Relaxed structures from a DFT study of Si on O's site in ZrO2 (Pca21)

They can include metastable forms and reference structures, such as a clean host or a free molecule. Learned potentials proposed many of the starting structures, and made any amorphous part.

A periodic cell (O63SiZr32, charge +3, atomic moments summing to 0.5 μB), relaxed in r2SCAN:
96
Lattice="10.5722 0 0 5.2861 -10.1442 0 5.2861 0 -10.1948" pbc="T T T"
Zr 16.085 -9.017 -10.188
Zr 10.687 -3.857 -10.155
Zr 16.095 -3.854 -10.19
Zr 13.337 -1.296 -10.182
Zr 8.13 -1.192 -10.17
Si 11.09 -6.753 -10.095
Zr 18.636 -6.26 -10.134
Zr 13.732 -6.214 -10.128
O 14.686 -9.972 -8.913
O 19.905 -10.031 -8.888
O 12.113 -5.33 -8.904
O 17.318 -5.262 -8.871
O 14.758 -4.904 -8.882
O 12.022 -0.219 -8.909
O 6.687 -0.088 -8.905
O 9.291 -4.732 -8.835
O 16.608 -7.961 -8.391
O 8.65 -7.286 -8.362
O 11.302 -2.903 -8.392
O 6.036 -2.848 -8.373
O 13.949 -2.243 -8.373
O 14 -7.285 -8.322
O 8.63 -2.122 -8.323
Zr 13.167 -9.007 -7.633
Zr 18.338 -8.975 -7.624
Zr 15.785 -6.286 -7.564
Zr 10.341 -6.19 -7.624
Zr 7.768 -3.851 -7.606
Zr 13.086 -3.905 -7.612
Zr 5.131 -1.218 -7.593
Zr 10.448 -1.209 -7.632
O 9.164 -9.969 -6.357
O 14.465 -9.943 -6.364
O 11.778 -5.235 -6.365
O 14.443 -4.903 -6.365
O 6.548 -0.189 -6.376
O 11.805 -0.187 -6.359
O 6.52 -5.243 -6.302
O 9.136 -4.889 -6.329
O 12.441 -7.905 -5.995
O 7.204 -7.941 -5.832
O 9.834 -7.285 -5.837
O 15.159 -7.26 -5.761
O 7.212 -2.874 -5.774
O 12.506 -2.878 -5.834
O 4.581 -2.199 -5.809
O 9.873 -2.187 -5.812
Zr 10.742 -8.968 -5.125
Zr 16.042 -8.972 -5.08
Zr 8.1 -6.273 -5.064
Zr 13.343 -6.259 -5.147
Zr 5.453 -3.876 -5.068
Zr 10.736 -3.891 -5.091
Zr 8.099 -1.182 -5.107
Zr 13.376 -1.201 -5.098
O 14.649 -9.984 -3.815
O 9.343 -9.944 -3.816
O 12.011 -5.276 -3.813
O 9.367 -4.907 -3.809
O 14.606 -4.87 -3.843
O 6.708 -0.204 -3.823
O 12.006 -0.208 -3.824
O 6.704 -5.276 -3.741
O 6.058 -7.98 -3.259
O 11.321 -7.958 -3.332
O 13.929 -7.306 -3.349
O 11.304 -2.918 -3.259
O 3.364 -2.196 -3.264
O 8.662 -2.232 -3.288
O 8.66 -7.272 -3.227
O 6.007 -2.908 -3.224
Zr 5.067 -6.286 -2.72
Zr 7.824 -9.005 -2.604
Zr 13.052 -8.985 -2.558
Zr 10.469 -6.256 -2.582
Zr 7.812 -3.875 -2.571
Zr 5.123 -1.19 -2.567
Zr 10.426 -1.235 -2.594
Zr 13.081 -3.909 -2.537
O 14.398 -10.064 -1.287
O 3.886 -4.983 -1.265
O 9.215 -4.851 -1.276
O 1.282 -0.223 -1.305
O 6.513 -0.242 -1.266
O 9.149 -9.938 -1.25
O 11.812 -5.273 -1.248
O 6.396 -5.568 -1.081
O 4.609 -7.465 -0.899
O 9.914 -7.32 -0.762
O 12.544 -7.966 -0.743
O 7.225 -3.023 -0.722
O 1.989 -2.896 -0.702
O 4.58 -2.191 -0.719
O 9.903 -2.168 -0.7
O 7.085 -7.848 -0.361
Zr 5.349 -9.314 -0.053

A periodic cell (O63SiZr32, charge +3, atomic moments summing to 0.6 μB), relaxed in r2SCAN:
96
Lattice="10.5722 0 0 5.2861 -10.1442 0 5.2861 0 -10.1948" pbc="T T T"
O 9.277 -4.836 -8.963
O 14.621 -9.954 -8.922
O 17.262 -5.295 -8.914
O 11.989 -5.229 -8.94
O 14.613 -4.841 -8.921
O 11.923 -0.233 -8.948
O 6.686 -0.063 -8.943
O 20.012 -9.682 -8.811
O 16.465 -7.92 -8.409
O 5.99 -2.878 -8.39
O 11.256 -2.924 -8.362
O 13.785 -7.239 -8.347
O 8.591 -2.161 -8.35
O 13.919 -2.051 -8.349
O 8.737 -7.373 -8.182
Zr 10.465 -5.902 -7.659
Zr 7.727 -3.884 -7.657
Zr 10.358 -1.22 -7.662
Zr 13.064 -8.983 -7.562
Zr 17.984 -8.979 -7.649
Si 10.047 -8.431 -7.577
Zr 15.633 -6.202 -7.635
Zr 13.086 -3.805 -7.648
Zr 5.194 -1.204 -7.646
O 9.197 -9.717 -6.469
O 14.45 -9.956 -6.354
O 6.49 -5.256 -6.389
O 9.17 -4.861 -6.378
O 14.44 -4.838 -6.369
O 11.76 -0.186 -6.367
O 11.841 -5.186 -6.346
O 6.599 -0.334 -6.305
O 9.953 -7.332 -6.05
O 17.723 -7.94 -5.819
O 15.145 -7.24 -5.821
O 7.233 -2.933 -5.802
O 12.524 -2.833 -5.821
O 9.873 -2.188 -5.814
O 4.59 -2.116 -5.848
O 12.575 -7.983 -5.75
Zr 8.082 -6.261 -5.137
Zr 13.402 -6.239 -5.075
Zr 5.45 -3.869 -5.101
Zr 10.761 -3.844 -5.05
Zr 8.117 -1.227 -5.076
Zr 13.391 -1.162 -5.104
Zr 10.865 -9.01 -5.033
Zr 15.97 -8.945 -5.042
O 9.381 -9.981 -3.858
O 6.719 -5.293 -3.854
O 14.644 -9.978 -3.783
O 12.01 -5.253 -3.809
O 9.359 -4.908 -3.849
O 14.656 -4.888 -3.823
O 6.746 -0.198 -3.782
O 12.014 -0.179 -3.844
O 8.689 -7.3 -3.394
O 11.319 -7.95 -3.251
O 13.952 -7.262 -3.25
O 6.005 -2.903 -3.271
O 11.298 -2.892 -3.251
O 3.358 -2.193 -3.317
O 8.668 -2.224 -3.252
O 5.991 -7.988 -3.204
Zr 7.809 -8.965 -2.602
Zr 5.138 -6.249 -2.554
Zr 10.418 -6.249 -2.564
Zr 7.78 -3.923 -2.587
Zr 13.084 -3.883 -2.553
Zr 5.136 -1.201 -2.565
Zr 13.07 -8.953 -2.521
Zr 10.417 -1.212 -2.549
O 9.15 -9.956 -1.297
O 6.525 -5.251 -1.285
O 11.825 -5.287 -1.276
O 3.88 -4.891 -1.286
O 9.174 -4.872 -1.292
O 1.263 -0.225 -1.318
O 6.508 -0.192 -1.278
O 14.459 -9.96 -1.235
O 9.833 -7.263 -0.76
O 12.511 -7.977 -0.664
O 7.212 -7.949 -0.73
O 4.575 -7.239 -0.676
O 1.943 -2.896 -0.713
O 7.219 -2.871 -0.736
O 4.563 -2.176 -0.732
O 9.871 -2.167 -0.681
Zr 5.481 -8.982 -0.185
Zr 10.678 -8.981 -0.06
Zr 5.442 -3.864 -0.059
Zr 8.095 -6.245 -0.019
Zr 13.353 -6.241 -0.043
Zr 10.749 -3.902 -0.037
Zr 2.796 -1.169 -0.005
Zr 8.064 -1.216 -0.033

A periodic cell (O63SiZr32, charge +2), relaxed in r2SCAN:
96
Lattice="10.5722 0 0 5.2861 -10.1442 0 5.2861 0 -10.1948" pbc="T T T"
O 11.994 -5.222 -8.953
O 9.249 -4.788 -8.986
O 6.67 -0.064 -8.964
O 14.634 -9.97 -8.921
O 17.253 -5.291 -8.918
O 14.617 -4.869 -8.927
O 11.967 -0.223 -8.938
O 20.012 -9.631 -8.795
O 16.522 -7.94 -8.403
O 13.811 -7.28 -8.373
O 5.971 -2.854 -8.376
O 11.249 -2.932 -8.369
O 13.918 -2.077 -8.395
O 8.578 -2.149 -8.333
O 8.742 -7.338 -8.236
Si 10.251 -8.346 -7.709
Zr 10.429 -5.85 -7.691
Zr 7.686 -3.857 -7.658
Zr 13.098 -3.814 -7.659
Zr 10.37 -1.216 -7.66
Zr 13.042 -9.011 -7.564
Zr 18.091 -9.004 -7.606
Zr 15.636 -6.242 -7.65
Zr 5.145 -1.129 -7.605
O 14.432 -9.978 -6.355
O 6.478 -5.289 -6.396
O 11.819 -5.213 -6.352
O 9.148 -4.858 -6.38
O 14.416 -4.892 -6.382
O 11.71 -0.185 -6.368
O 9.04 -10.009 -6.343
O 6.622 -0.444 -6.284
O 9.937 -7.362 -6.138
O 12.502 -2.868 -5.855
O 7.168 -7.958 -5.806
O 12.548 -8.021 -5.776
O 15.133 -7.273 -5.836
O 7.248 -2.994 -5.759
O 4.575 -2.217 -5.848
O 9.875 -2.208 -5.815
Zr 10.797 -9.088 -5.155
Zr 15.961 -8.97 -5.059
Zr 8.076 -6.264 -5.146
Zr 13.376 -6.276 -5.093
Zr 5.436 -3.905 -5.107
Zr 10.752 -3.868 -5.058
Zr 8.12 -1.262 -5.071
Zr 13.357 -1.217 -5.075
O 6.717 -5.331 -3.853
O 9.37 -9.999 -3.827
O 14.626 -9.999 -3.796
O 12.005 -5.271 -3.814
O 9.359 -4.93 -3.85
O 14.64 -4.917 -3.833
O 6.715 -0.228 -3.798
O 11.994 -0.195 -3.843
O 8.679 -7.313 -3.405
O 11.299 -7.958 -3.327
O 13.944 -7.291 -3.279
O 5.992 -2.936 -3.258
O 11.305 -2.894 -3.275
O 3.365 -2.223 -3.278
O 5.979 -8.012 -3.207
O 8.664 -2.246 -3.239
Zr 7.814 -8.986 -2.614
Zr 13.024 -8.967 -2.566
Zr 5.125 -6.272 -2.566
Zr 10.422 -6.287 -2.573
Zr 7.771 -3.95 -2.591
Zr 5.132 -1.212 -2.566
Zr 10.41 -1.222 -2.558
Zr 13.07 -3.91 -2.549
O 9.145 -9.963 -1.282
O 14.441 -9.966 -1.253
O 6.513 -5.267 -1.294
O 11.804 -5.288 -1.275
O 3.868 -4.907 -1.294
O 9.158 -4.888 -1.288
O 1.265 -0.247 -1.331
O 6.499 -0.197 -1.278
O 7.209 -7.954 -0.761
O 9.833 -7.283 -0.765
O 7.214 -2.878 -0.752
O 12.49 -7.964 -0.723
O 4.559 -7.243 -0.703
O 1.941 -2.907 -0.709
O 4.564 -2.176 -0.715
O 9.87 -2.172 -0.698
Zr 5.477 -8.98 -0.23
Zr 5.44 -3.867 -0.076
Zr 10.694 -8.989 -0.036
Zr 8.089 -6.263 -0.022
Zr 13.345 -6.256 -0.037
Zr 10.739 -3.895 -0.02
Zr 2.789 -1.177 0
Zr 8.059 -1.226 -0.049

A periodic cell (O63SiZr32, charge -1, atomic moments summing to 0.6 μB), relaxed in r2SCAN:
96
Lattice="10.5722 0 0 5.2861 -10.1442 0 5.2861 0 -10.1948" pbc="T T T"
O 17.19 -5.216 -8.962
O 9.284 -4.767 -8.974
O 6.764 -0.273 -9.013
O 14.697 -9.994 -8.943
O 20.014 -9.719 -8.883
O 11.962 -5.263 -8.921
O 14.594 -4.863 -8.925
O 12.07 -0.141 -8.924
O 13.868 -7.279 -8.373
O 5.995 -2.869 -8.355
O 11.315 -2.864 -8.403
O 13.954 -2.118 -8.383
O 16.512 -7.969 -8.339
O 8.372 -6.998 -8.301
O 8.654 -2.169 -8.332
Si 10.626 -8.495 -7.982
Zr 15.671 -6.243 -7.667
Zr 7.731 -3.865 -7.676
Zr 13.065 -3.867 -7.674
Zr 10.452 -1.176 -7.653
Zr 13.103 -9.054 -7.635
Zr 18.336 -8.862 -7.608
Zr 10.32 -6.097 -7.609
Zr 5.188 -1.129 -7.616
O 14.502 -9.973 -6.357
O 6.501 -5.282 -6.397
O 11.827 -5.237 -6.366
O 14.436 -4.886 -6.39
O 9.144 -4.817 -6.358
O 11.804 -0.156 -6.391
O 9.114 -10.03 -6.337
O 6.659 -0.42 -6.298
O 12.514 -2.88 -5.854
O 15.179 -7.243 -5.813
O 7.269 -2.975 -5.758
O 4.599 -2.212 -5.817
O 9.913 -2.185 -5.803
O 7.258 -7.964 -5.748
O 12.602 -8.05 -5.723
O 9.915 -7.092 -5.542
Zr 10.766 -8.951 -5.2
Zr 16.016 -8.968 -5.103
Zr 13.378 -6.27 -5.12
Zr 8.1 -6.222 -5.082
Zr 5.459 -3.899 -5.118
Zr 10.75 -3.907 -5.102
Zr 8.134 -1.226 -5.088
Zr 13.376 -1.206 -5.107
O 11.993 -0.194 -3.874
O 14.641 -9.967 -3.82
O 9.361 -9.933 -3.848
O 6.684 -5.279 -3.817
O 11.996 -5.267 -3.828
O 14.625 -4.883 -3.845
O 9.335 -4.841 -3.803
O 6.705 -0.191 -3.817
O 13.922 -7.256 -3.28
O 5.995 -2.896 -3.263
O 11.3 -2.889 -3.288
O 3.358 -2.177 -3.262
O 5.971 -8.004 -3.215
O 11.273 -7.971 -3.24
O 8.588 -7.206 -3.191
O 8.642 -2.198 -3.228
Zr 7.814 -8.984 -2.619
Zr 13.031 -8.957 -2.578
Zr 5.106 -6.254 -2.576
Zr 10.401 -6.27 -2.574
Zr 7.761 -3.908 -2.559
Zr 13.064 -3.895 -2.563
Zr 5.148 -1.161 -2.587
Zr 10.418 -1.207 -2.583
O 1.312 -0.265 -1.381
O 14.425 -9.982 -1.291
O 9.185 -9.934 -1.294
O 6.506 -5.268 -1.277
O 11.785 -5.253 -1.299
O 3.875 -4.878 -1.306
O 9.147 -4.871 -1.264
O 6.516 -0.196 -1.272
O 7.249 -7.965 -0.754
O 4.544 -7.244 -0.765
O 12.514 -7.951 -0.719
O 9.882 -7.236 -0.694
O 1.958 -2.917 -0.715
O 7.251 -2.884 -0.719
O 4.62 -2.19 -0.745
O 9.901 -2.151 -0.713
Zr 5.496 -8.965 -0.298
Zr 10.755 -8.956 -0.008
Zr 8.084 -6.261 -0.002
Zr 13.337 -6.223 -0.01
Zr 5.446 -3.896 -0.027
Zr 10.725 -3.882 -0.015
Zr 2.851 -1.203 -0.038
Zr 8.089 -1.203 -0.012

A periodic cell (O127SiZr64, charge -2), relaxed in r2SCAN:
192
Lattice="0 10.1442 10.1948 0 10.1442 -10.1948 -10.5722 10.1442 0" pbc="T T T"
O -3.944 15.085 -8.966
O -9.085 20.038 -8.988
O -6.531 15.422 -8.934
O -7.194 18.093 -8.375
O -2.164 13.321 -8.309
Si -10.395 22.122 -7.88
Zr -0.135 9.06 -7.67
Zr -2.68 11.406 -7.676
Zr -5.442 14.042 -7.679
Zr -8.1 16.419 -7.656
O -4.071 15.044 -6.391
O -6.702 15.392 -6.386
O -1.466 10.234 -6.35
O -9.215 19.894 -6.325
O -0.696 7.934 -5.821
O -3.275 12.326 -5.799
O -5.968 13.036 -5.825
O -8.584 17.317 -5.756
O -3.376 17.434 -5.843
O -5.989 18.074 -5.837
O -8.477 22.362 -5.611
O -0.638 13.249 -5.471
Zr -10.371 21.515 -5.194
Zr -2.488 8.939 -5.108
Zr -5.092 11.335 -5.137
Zr -7.763 14.042 -5.121
Zr -2.476 14.054 -5.066
Zr -10.403 16.409 -5.115
Zr -5.126 16.391 -5.11
Zr -7.748 19.076 -5.087
O -6.495 10.342 -3.852
O -1.221 5.261 -3.84
O -3.865 9.958 -3.836
O -1.226 10.377 -3.849
O -9.151 15.006 -3.819
O -3.879 15.046 -3.819
O -6.512 15.406 -3.823
O -1.232 15.469 -3.787
O -9.165 20.096 -3.822
O -3.859 20.108 -3.835
O -6.502 20.477 -3.814
O -9.139 25.186 -3.807
O -1.927 7.971 -3.264
O -4.586 12.332 -3.279
O -7.225 13.025 -3.287
O -9.874 17.398 -3.253
O -4.586 17.415 -3.279
O -1.953 18.106 -3.3
O -2.005 13.099 -3.156
O -7.225 18.097 -3.231
O -9.871 22.465 -3.203
O -7.215 23.208 -3.217
Zr -0.172 3.888 -2.566
Zr -2.796 6.263 -2.57
Zr -5.438 8.972 -2.584
Zr -0.157 9.004 -2.597
Zr -8.086 11.315 -2.593
Zr -2.795 11.331 -2.573
Zr -5.463 14.024 -2.556
Zr -0.173 14.033 -2.577
Zr -8.102 16.387 -2.559
Zr -5.452 19.11 -2.55
Zr -8.105 21.477 -2.582
Zr -2.81 16.402 -2.55
O -1.411 5.276 -1.301
O -4.055 9.956 -1.292
O -1.415 10.345 -1.293
O -6.692 10.355 -1.299
O -9.364 15.021 -1.27
O -4.085 15.005 -1.28
O -6.734 15.388 -1.267
O -1.434 15.406 -1.263
O -9.345 20.1 -1.285
O -4.076 20.108 -1.284
O -6.71 20.489 -1.276
O -9.365 25.177 -1.274
O -0.749 2.875 -0.761
O -5.974 7.964 -0.769
O -8.657 12.322 -0.763
O -0.717 18.079 -0.785
O -3.34 7.268 -0.736
O -0.697 7.99 -0.72
O -3.349 12.319 -0.707
O -6.012 13.027 -0.715
O -0.693 13.042 -0.702
O -8.626 17.406 -0.721
O -3.369 17.357 -0.728
O -5.985 18.104 -0.716
O -8.613 22.467 -0.703
O -3.345 22.484 -0.727
O -5.972 23.202 -0.701
O -8.617 27.527 -0.717
Zr -10.437 11.278 -0.16
Zr -2.504 3.922 -0.005
Zr -5.145 6.257 -0.032
Zr -7.749 8.96 -0.037
Zr -2.475 8.97 -0.021
Zr -5.114 11.327 -0.023
Zr -7.805 14.004 0.015
Zr -2.477 14.033 -0.023
Zr -10.406 16.434 -0.042
Zr -5.138 16.382 -0.01
Zr -7.758 19.118 -0.02
Zr -2.519 19.09 -0.032
Zr -10.398 21.481 -0.027
Zr -5.112 21.486 0.007
Zr -7.775 24.187 -0.014
Zr -10.415 26.567 0.002
O -1.303 20.342 1.111
O -1.301 5.425 1.219
O -3.847 9.971 1.258
O -6.46 10.301 1.256
O -1.209 10.352 1.252
O -3.868 15.025 1.263
O -9.174 15.065 1.282
O -6.521 15.393 1.277
O -1.215 15.395 1.265
O -9.144 20.103 1.258
O -3.863 20.11 1.265
O -6.508 20.484 1.265
O -9.153 25.171 1.274
O -4.579 7.29 1.782
O -4.592 12.329 1.829
O -7.248 13.012 1.835
O -1.943 13.038 1.825
O -9.873 17.415 1.831
O -4.585 17.404 1.81
O -7.217 18.115 1.82
O -1.923 18.062 1.795
O -9.865 22.472 1.826
O -4.586 22.47 1.835
O -7.225 23.185 1.823
O -9.851 27.566 1.833
O -1.96 8.017 1.859
Zr -2.857 6.289 2.51
Zr -5.426 8.961 2.539
Zr -0.161 8.977 2.526
Zr -2.797 11.335 2.523
Zr -5.453 14.032 2.54
Zr -0.157 14.039 2.529
Zr -8.076 16.426 2.544
Zr -2.79 16.408 2.518
Zr -5.411 19.134 2.524
Zr -8.085 21.476 2.523
Zr -0.233 4.196 2.606
Zr -7.993 11.257 2.592
O -4.036 9.96 3.81
O -1.41 10.353 3.797
O -4.068 15.018 3.81
O -6.703 15.408 3.821
O -1.424 15.4 3.806
O -9.34 20.114 3.793
O -4.054 20.118 3.806
O -6.693 20.488 3.802
O -9.356 25.153 3.816
O -1.466 5.38 3.867
O -6.62 10.302 3.855
O -9.32 15.08 3.863
O -0.683 7.999 4.396
O -3.34 12.329 4.369
O -5.965 13.041 4.379
O -0.701 13.034 4.366
O -8.628 17.434 4.367
O -3.35 17.389 4.352
O -5.976 18.107 4.359
O -8.619 22.477 4.367
Zr -2.477 8.971 5.064
Zr -5.109 11.324 5.085
Zr -7.758 14.024 5.117
Zr -2.479 14.042 5.068
Zr -10.404 16.434 5.129
Zr -5.12 16.396 5.069
Zr -7.747 19.121 5.064
Zr -10.404 21.476 5.064
O -1.223 10.346 6.331
O -9.144 20.107 6.322
O -3.857 15.033 6.357
O -6.494 15.41 6.367
O -4.585 12.335 6.921
O -1.943 13.033 6.898
O -9.847 17.414 6.921
O -4.566 17.416 6.894
O -7.216 18.108 6.905
O -9.875 22.461 6.917
Zr -0.181 8.96 7.595
Zr -2.81 11.339 7.62
Zr -5.442 14.036 7.638
Zr -8.084 16.406 7.645
O -1.448 10.293 8.839
O -9.31 20.028 8.841
O -4.065 15.052 8.896
O -6.707 15.41 8.91

A periodic cell (O127SiZr64), relaxed in r2SCAN:
192
Lattice="0 10.1442 10.1948 0 10.1442 -10.1948 -10.5722 10.1442 0" pbc="T T T"
O -9.122 20.007 -9.009
O -3.93 15.055 -8.95
O -6.535 15.422 -8.931
O -1.058 10.718 -8.794
O -7.207 18.095 -8.364
O -2.124 13.234 -8.304
Si -10.517 21.981 -7.965
Zr -5.469 14.065 -7.662
Zr -0.093 8.984 -7.604
Zr -2.859 11.422 -7.6
Zr -8.094 16.408 -7.647
O -4.078 15.045 -6.375
O -6.706 15.396 -6.377
O -1.461 10.286 -6.346
O -9.204 19.88 -6.301
O -0.695 7.941 -5.817
O -3.344 12.344 -5.767
O -5.996 13.036 -5.827
O -8.588 17.312 -5.751
O -3.373 17.43 -5.83
O -5.986 18.076 -5.828
O -8.579 22.43 -5.807
O -0.69 13.214 -5.543
Zr -10.388 21.503 -5.191
Zr -2.488 8.961 -5.091
Zr -5.142 11.348 -5.095
Zr -7.771 14.04 -5.113
Zr -2.493 14.062 -5.053
Zr -10.4 16.395 -5.105
Zr -5.131 16.393 -5.093
Zr -7.734 19.06 -5.062
O -1.23 5.269 -3.833
O -3.869 9.963 -3.827
O -6.503 10.32 -3.841
O -1.222 10.371 -3.833
O -9.163 15.003 -3.813
O -3.892 15.037 -3.801
O -6.522 15.406 -3.813
O -1.241 15.454 -3.79
O -9.159 20.117 -3.817
O -3.854 20.11 -3.814
O -6.498 20.468 -3.807
O -9.143 25.186 -3.815
O -1.929 7.973 -3.272
O -7.217 13.022 -3.294
O -9.869 17.404 -3.256
O -4.579 17.413 -3.272
O -1.947 18.103 -3.269
O -9.856 22.487 -3.265
O -7.214 23.174 -3.271
O -4.602 12.326 -3.247
O -1.998 13.09 -3.167
O -7.222 18.092 -3.214
Zr -0.179 3.898 -2.576
Zr -2.8 6.264 -2.566
Zr -5.43 8.958 -2.571
Zr -0.157 8.997 -2.577
Zr -8.054 11.297 -2.631
Zr -2.8 11.332 -2.555
Zr -0.169 14.025 -2.569
Zr -2.811 16.393 -2.556
Zr -8.104 21.471 -2.561
Zr -5.467 14.031 -2.536
Zr -8.108 16.385 -2.546
Zr -5.445 19.106 -2.537
O -1.417 5.271 -1.288
O -4.052 9.951 -1.279
O -6.684 10.35 -1.296
O -1.417 10.346 -1.277
O -9.367 15.016 -1.262
O -4.08 15.042 -1.266
O -6.731 15.397 -1.255
O -1.431 15.424 -1.255
O -9.351 20.099 -1.272
O -4.074 20.106 -1.266
O -6.712 20.483 -1.263
O -9.359 25.168 -1.277
O -0.749 2.875 -0.778
O -5.976 7.945 -0.766
O -8.614 12.33 -0.79
O -3.344 7.26 -0.731
O -0.706 7.976 -0.72
O -3.352 12.332 -0.701
O -6.003 13.041 -0.695
O -0.697 13.046 -0.7
O -8.633 17.397 -0.706
O -3.361 17.415 -0.733
O -5.983 18.1 -0.704
O -0.698 18.108 -0.724
O -8.632 22.472 -0.716
O -3.358 22.49 -0.72
O -5.989 23.181 -0.718
O -8.621 27.517 -0.71
Zr -10.343 11.322 -0.283
Zr -2.505 3.913 -0.01
Zr -5.136 6.241 -0.031
Zr -7.732 8.937 -0.042
Zr -2.476 8.966 -0.011
Zr -5.114 11.328 -0.019
Zr -7.796 14.018 0.02
Zr -2.483 14.043 -0.006
Zr -10.415 16.424 -0.027
Zr -5.15 16.383 0.007
Zr -7.761 19.108 -0.006
Zr -2.515 19.051 -0.023
Zr -10.406 21.48 -0.006
Zr -5.124 21.48 -0.003
Zr -7.782 24.179 -0.009
Zr -10.404 26.543 -0.004
O -1.3 5.378 1.248
O -3.849 9.971 1.272
O -6.47 10.288 1.259
O -1.211 10.348 1.273
O -9.2 15.023 1.299
O -3.865 15.05 1.277
O -6.525 15.379 1.288
O -1.23 15.436 1.281
O -9.136 20.107 1.271
O -3.783 20.154 1.276
O -6.485 20.468 1.278
O -9.163 25.172 1.273
O -4.585 7.275 1.789
O -4.606 12.331 1.832
O -7.315 12.982 1.839
O -1.949 13.047 1.829
O -9.878 17.408 1.832
O -4.548 17.443 1.791
O -7.215 18.093 1.829
O -1.899 18.203 1.802
O -9.873 22.478 1.837
O -7.239 23.186 1.825
O -1.96 8.002 1.859
O -4.628 22.474 1.851
O -9.863 27.539 1.862
Zr -2.861 6.291 2.522
Zr -5.419 8.954 2.548
Zr -0.166 8.974 2.542
Zr -2.802 11.337 2.537
Zr -0.168 14.043 2.537
Zr -2.792 16.436 2.527
Zr -5.435 19.12 2.545
Zr -8.094 21.481 2.543
Zr -0.269 4.139 2.62
Zr -8.016 11.183 2.554
Zr -5.465 14.017 2.556
Zr -8.102 16.409 2.55
O -4.045 9.961 3.826
O -1.424 10.354 3.826
O -4.073 15.048 3.799
O -6.725 15.397 3.827
O -1.433 15.413 3.813
O -9.36 20.115 3.8
O -4.095 20.141 3.824
O -6.72 20.48 3.818
O -9.358 25.148 3.821
O -1.472 5.361 3.861
O -6.641 10.304 3.851
O -9.356 15.065 3.86
O -3.354 17.422 4.337
O -5.99 18.096 4.35
O -0.693 7.996 4.409
O -3.356 12.344 4.363
O -5.98 13.034 4.382
O -0.706 13.04 4.377
O -8.644 17.421 4.365
O -8.635 22.469 4.395
Zr -2.486 8.971 5.086
Zr -5.111 11.323 5.1
Zr -7.777 14.016 5.098
Zr -2.483 14.042 5.073
Zr -10.414 16.43 5.128
Zr -5.128 16.395 5.079
Zr -7.768 19.105 5.067
Zr -10.418 21.475 5.082
O -9.153 20.096 6.315
O -1.223 10.343 6.382
O -3.862 15.031 6.354
O -6.5 15.403 6.367
O -4.572 12.33 6.93
O -1.943 13.028 6.897
O -9.853 17.405 6.932
O -4.564 17.411 6.892
O -7.218 18.099 6.907
O -9.879 22.44 6.964
Zr -0.178 8.937 7.603
Zr -2.808 11.341 7.646
Zr -5.449 14.029 7.631
Zr -8.077 16.395 7.642
O -9.28 20.03 8.813
O -1.439 10.294 8.945
O -4.062 15.036 8.898
O -6.707 15.394 8.911
